Relaxed structures: Mo2RhCo

In Mo2RhCo, every Co atom was replaced by Al or Ni. Each began in the structure of Mo2RhCo, and the atoms and the lattice relaxed within its symmetry.

Mo2RhCo (P4/mmm), relaxed in LDA (GPAW):
{"group": "P4/mmm", "cell": {"a": 2.652, "c": 7.458}, "sites": [["Co", "1c", 0.5, 0.5, 0], ["Mo", "2g", 0, 0, 0.2371], ["Rh", "1d", 0.5, 0.5, 0.5]]}

Mo2RhCo (P4/mmm), relaxed in OFR2 (VASP):
{"group": "P4/mmm", "cell": {"a": 2.674, "c": 7.523}, "sites": [["Co", "1c", 0.5, 0.5, 0], ["Mo", "2g", 0, 0, 0.2375], ["Rh", "1d", 0.5, 0.5, 0.5]]}

Mo2RhAl (P4/mmm), relaxed in r2SCAN (our DFT code):
{"group": "P4/mmm", "cell": {"a": 2.752, "c": 7.797}, "sites": [["Al", "1c", 0.5, 0.5, 0], ["Mo", "2g", 0, 0, 0.2521], ["Rh", "1d", 0.5, 0.5, 0.5]]}

Mo2RhAl (P4/mmm), relaxed in PBEsol (our DFT code):
{"group": "P4/mmm", "cell": {"a": 2.737, "c": 7.774}, "sites": [["Al", "1c", 0.5, 0.5, 0], ["Mo", "2g", 0, 0, 0.2528], ["Rh", "1d", 0.5, 0.5, 0.5]]}

Mo2RhAl (P4/mmm), relaxed in LDA (GPAW):
{"group": "P4/mmm", "cell": {"a": 2.721, "c": 7.712}, "sites": [["Al", "1c", 0.5, 0.5, 0], ["Mo", "2g", 0, 0, 0.2527], ["Rh", "1d", 0.5, 0.5, 0.5]]}

Mo2RhAl (P4/mmm), relaxed in r2SCAN+rVV10 (our DFT code):
{"group": "P4/mmm", "cell": {"a": 2.746, "c": 7.779}, "sites": [["Al", "1c", 0.5, 0.5, 0], ["Mo", "2g", 0, 0, 0.2522], ["Rh", "1d", 0.5, 0.5, 0.5]]}

Mo2RhAl (P4/mmm), relaxed in OFR2 (VASP):
{"group": "P4/mmm", "cell": {"a": 2.741, "c": 7.784}, "sites": [["Al", "1c", 0.5, 0.5, 0], ["Mo", "2g", 0, 0, 0.2524], ["Rh", "1d", 0.5, 0.5, 0.5]]}

Mo2RhAl (P4/mmm), relaxed in HSE06 (our DFT code):
{"group": "P4/mmm", "cell": {"a": 2.735, "c": 7.788}, "sites": [["Al", "1c", 0.5, 0.5, 0], ["Mo", "2g", 0, 0, 0.2533], ["Rh", "1d", 0.5, 0.5, 0.5]]}

Mo2RhNi (P4/mmm), relaxed in r2SCAN (our DFT code):
{"group": "P4/mmm", "cell": {"a": 2.685, "c": 7.622}, "sites": [["Mo", "2g", 0, 0, 0.2411], ["Ni", "1c", 0.5, 0.5, 0], ["Rh", "1d", 0.5, 0.5, 0.5]]}

Mo2RhNi (P4/mmm), relaxed in PBEsol (our DFT code):
{"group": "P4/mmm", "cell": {"a": 2.672, "c": 7.582}, "sites": [["Mo", "2g", 0, 0, 0.2413], ["Ni", "1c", 0.5, 0.5, 0], ["Rh", "1d", 0.5, 0.5, 0.5]]}

Mo2RhNi (P4/mmm), relaxed in LDA (GPAW):
{"group": "P4/mmm", "cell": {"a": 2.653, "c": 7.519}, "sites": [["Mo", "2g", 0, 0, 0.2402], ["Ni", "1c", 0.5, 0.5, 0], ["Rh", "1d", 0.5, 0.5, 0.5]]}

Mo2RhNi (P4/mmm), relaxed in r2SCAN+rVV10 (our DFT code):
{"group": "P4/mmm", "cell": {"a": 2.678, "c": 7.6}, "sites": [["Mo", "2g", 0, 0, 0.241], ["Ni", "1c", 0.5, 0.5, 0], ["Rh", "1d", 0.5, 0.5, 0.5]]}

Mo2RhNi (P4/mmm), relaxed in OFR2 (VASP):
{"group": "P4/mmm", "cell": {"a": 2.677, "c": 7.594}, "sites": [["Mo", "2g", 0, 0, 0.2411], ["Ni", "1c", 0.5, 0.5, 0], ["Rh", "1d", 0.5, 0.5, 0.5]]}

Mo2RhNi (P4/mmm), relaxed in HSE06 (our DFT code):
{"group": "P4/mmm", "cell": {"a": 2.67, "c": 7.595}, "sites": [["Mo", "2g", 0, 0, 0.242], ["Ni", "1c", 0.5, 0.5, 0], ["Rh", "1d", 0.5, 0.5, 0.5]]}

Mo2RhAl (P4/mmm), held on the lattice of Mo2RhCo, relaxed in r2SCAN (our DFT code):
{"group": "P4/mmm", "cell": {"a": 2.682, "c": 7.558}, "sites": [["Al", "1c", 0.5, 0.5, 0], ["Mo", "2g", 0, 0, 0.2489], ["Rh", "1d", 0.5, 0.5, 0.5]]}

Mo2RhAl (P4/mmm), held on the lattice of Mo2RhCo, relaxed in PBEsol (our DFT code):
{"group": "P4/mmm", "cell": {"a": 2.671, "c": 7.508}, "sites": [["Al", "1c", 0.5, 0.5, 0], ["Mo", "2g", 0, 0, 0.2491], ["Rh", "1d", 0.5, 0.5, 0.5]]}

Mo2RhAl (P4/mmm), held on the lattice of Mo2RhCo, relaxed in LDA (GPAW):
{"group": "P4/mmm", "cell": {"a": 2.652, "c": 7.458}, "sites": [["Al", "1c", 0.5, 0.5, 0], ["Mo", "2g", 0, 0, 0.2489], ["Rh", "1d", 0.5, 0.5, 0.5]]}

Mo2RhAl (P4/mmm), held on the lattice of Mo2RhCo, relaxed in r2SCAN+rVV10 (our DFT code):
{"group": "P4/mmm", "cell": {"a": 2.675, "c": 7.539}, "sites": [["Al", "1c", 0.5, 0.5, 0], ["Mo", "2g", 0, 0, 0.2489], ["Rh", "1d", 0.5, 0.5, 0.5]]}

Mo2RhAl (P4/mmm), held on the lattice of Mo2RhCo, relaxed in OFR2 (VASP):
{"group": "P4/mmm", "cell": {"a": 2.674, "c": 7.523}, "sites": [["Al", "1c", 0.5, 0.5, 0], ["Mo", "2g", 0, 0, 0.2489], ["Rh", "1d", 0.5, 0.5, 0.5]]}

Mo2RhAl (P4/mmm), held on the lattice of Mo2RhCo, relaxed in HSE06 (our DFT code):
{"group": "P4/mmm", "cell": {"a": 2.665, "c": 7.521}, "sites": [["Al", "1c", 0.5, 0.5, 0], ["Mo", "2g", 0, 0, 0.2498], ["Rh", "1d", 0.5, 0.5, 0.5]]}
